Relaxed structures: Sn4S3Se2Te3

A uniaxial stress strained Sn4S3Se2Te3 along [010]. Positive strain is tensile. Indices refer to the conventional cell of the ordered crystal (Pm). On the hexagonal axes of the simpler crystal in which S and Te aren't told apart, [010] is of the type <11-20>. The atoms and the rest of the lattice relaxed, so that the only stress is the imposed one.

Sn4S3Se2Te3 (Pm), -1.2% uniaxial strain along [010], relaxed in PBE+D3(BJ):
{"group": "Pm", "cell": {"a": 6.681, "b": 3.814, "c": 12.453, "beta": 90.16}, "sites": [["S", "1a", 0.0007, 0, 0.0076], ["S", "1a", 0.6666, 0, 0.2374], ["S", "1b", 0.5065, 0.5, 0.0046], ["Se", "1a", 0.9882, 0, 0.4841], ["Se", "1b", 0.5005, 0.5, 0.4857], ["Sn", "1a", 0.3425, 0, 0.1209], ["Sn", "1a", 0.6628, 0, 0.6172], ["Sn", "1b", 0.1632, 0.5, 0.6113], ["Sn", "1b", 0.8323, 0.5, 0.1247], ["Te", "1a", 0.3281, 0, 0.7665], ["Te", "1b", 0.172, 0.5, 0.2703], ["Te", "1b", 0.8368, 0.5, 0.7697]]}

Sn4S3Se2Te3 (Pm), -2.4% uniaxial strain along [010], relaxed in PBE+D3(BJ):
{"group": "Pm", "cell": {"a": 6.721, "b": 3.767, "c": 12.485, "beta": 90.07}, "sites": [["S", "1a", 0.0044, 0, 0.0081], ["S", "1a", 0.669, 0, 0.2378], ["S", "1b", 0.5117, 0.5, 0.0043], ["Se", "1a", 0.9816, 0, 0.4837], ["Se", "1b", 0.4963, 0.5, 0.4856], ["Sn", "1a", 0.3473, 0, 0.1202], ["Sn", "1a", 0.6587, 0, 0.6172], ["Sn", "1b", 0.159, 0.5, 0.6108], ["Sn", "1b", 0.8362, 0.5, 0.1253], ["Te", "1a", 0.3265, 0, 0.7663], ["Te", "1b", 0.1739, 0.5, 0.271], ["Te", "1b", 0.8353, 0.5, 0.7697]]}

Sn4S3Se2Te3 (Pm), -3.6% uniaxial strain along [010], relaxed in PBE+D3(BJ):
{"group": "Pm", "cell": {"a": 6.776, "b": 3.721, "c": 12.496, "beta": 90.04}, "sites": [["S", "1a", 0.0073, 0, 0.9916], ["S", "1a", 0.6709, 0, 0.7619], ["S", "1b", 0.517, 0.5, 0.9965], ["Se", "1a", 0.976, 0, 0.5165], ["Se", "1b", 0.4923, 0.5, 0.5147], ["Sn", "1a", 0.3524, 0, 0.8809], ["Sn", "1a", 0.6547, 0, 0.383], ["Sn", "1b", 0.1551, 0.5, 0.3893], ["Sn", "1b", 0.8395, 0.5, 0.8743], ["Te", "1a", 0.326, 0, 0.2341], ["Te", "1b", 0.1742, 0.5, 0.7273], ["Te", "1b", 0.8345, 0.5, 0.23]]}

Sn4S3Se2Te3 (Pm), -3.6% uniaxial strain along [010], other dimensions held, relaxed in PBE+D3(BJ):
{"group": "Pm", "cell": {"a": 6.65, "b": 3.721, "c": 12.415, "beta": 90.29}, "sites": [["S", "1a", 0.003, 0, 0.0066], ["S", "1a", 0.6682, 0, 0.2398], ["S", "1b", 0.5117, 0.5, 0.0023], ["Se", "1a", 0.9791, 0, 0.4813], ["Se", "1b", 0.4971, 0.5, 0.4838], ["Sn", "1a", 0.3467, 0, 0.1192], ["Sn", "1a", 0.6595, 0, 0.6176], ["Sn", "1b", 0.1595, 0.5, 0.6094], ["Sn", "1b", 0.8358, 0.5, 0.126], ["Te", "1a", 0.3269, 0, 0.768], ["Te", "1b", 0.1742, 0.5, 0.2734], ["Te", "1b", 0.8383, 0.5, 0.7725]]}
